Relaxed structures: GaBAs2

Biaxial strain was applied to GaBAs2 in the (0001) plane. Positive strain is tensile. Indices refer to the conventional cell of the ordered crystal (R3m). On the cubic axes of the simpler crystal in which B and Ga aren't told apart, (0001) is of the type {111}. The atoms and the rest of the lattice relaxed, so that the only stress is the imposed one.

GaBAs2 (R3m), +0.8% biaxial strain in the (0001) plane, relaxed in r2SCAN (VASP):
{"group": "R3m", "cell": {"a": 3.726, "c": 18.352}, "sites": [["As", "3a", 0, 0, 0.3668], ["As", "3a", 0, 0, 0.8854], ["B", "3a", 0, 0, 0.9981], ["Ga", "3a", 0, 0, 0.4997]]}

GaBAs2 (R3m), +0.8% biaxial strain in the (0001) plane, relaxed in PBEsol (Quantum ESPRESSO):
{"group": "R3m", "cell": {"a": 3.71, "c": 18.338}, "sites": [["As", "3a", 0, 0, 0.1142], ["As", "3a", 0, 0, 0.6336], ["B", "3a", 0, 0, 0.0015], ["Ga", "3a", 0, 0, 0.5008]]}

GaBAs2 (R3m), +1.6% biaxial strain in the (0001) plane, relaxed in r2SCAN (VASP):
{"group": "R3m", "cell": {"a": 3.756, "c": 18.303}, "sites": [["As", "3a", 0, 0, 0.1149], ["As", "3a", 0, 0, 0.6332], ["B", "3a", 0, 0, 0.0019], ["Ga", "3a", 0, 0, 0.4999]]}

GaBAs2 (R3m), +1.6% biaxial strain in the (0001) plane, relaxed in PBEsol (Quantum ESPRESSO):
{"group": "R3m", "cell": {"a": 3.739, "c": 18.284}, "sites": [["As", "3a", 0, 0, 0.1145], ["As", "3a", 0, 0, 0.6336], ["B", "3a", 0, 0, 0.0015], ["Ga", "3a", 0, 0, 0.5003]]}

GaBAs2 (R3m), +2.4% biaxial strain in the (0001) plane, relaxed in r2SCAN (VASP):
{"group": "R3m", "cell": {"a": 3.785, "c": 18.255}, "sites": [["As", "3a", 0, 0, 0.3668], ["As", "3a", 0, 0, 0.8847], ["B", "3a", 0, 0, 0.998], ["Ga", "3a", 0, 0, 0.5004]]}

GaBAs2 (R3m), +2.4% biaxial strain in the (0001) plane, relaxed in PBEsol (Quantum ESPRESSO):
{"group": "R3m", "cell": {"a": 3.769, "c": 18.23}, "sites": [["As", "3a", 0, 0, 0.1149], ["As", "3a", 0, 0, 0.6337], ["B", "3a", 0, 0, 0.0016], ["Ga", "3a", 0, 0, 0.4999]]}

GaBAs2 (R3m), +2.4% biaxial strain in the (0001) plane, other dimensions held, relaxed in r2SCAN (VASP):
{"group": "R3m", "cell": {"a": 3.785, "c": 18.402}, "sites": [["As", "3a", 0, 0, 0.3669], ["As", "3a", 0, 0, 0.885], ["B", "3a", 0, 0, 0.9978], ["Ga", "3a", 0, 0, 0.5003]]}

GaBAs2 (R3m), +2.4% biaxial strain in the (0001) plane, other dimensions held, relaxed in PBEsol (Quantum ESPRESSO):
{"group": "R3m", "cell": {"a": 3.769, "c": 18.395}, "sites": [["As", "3a", 0, 0, 0.1146], ["As", "3a", 0, 0, 0.6336], ["B", "3a", 0, 0, 0.0018], ["Ga", "3a", 0, 0, 0.5001]]}
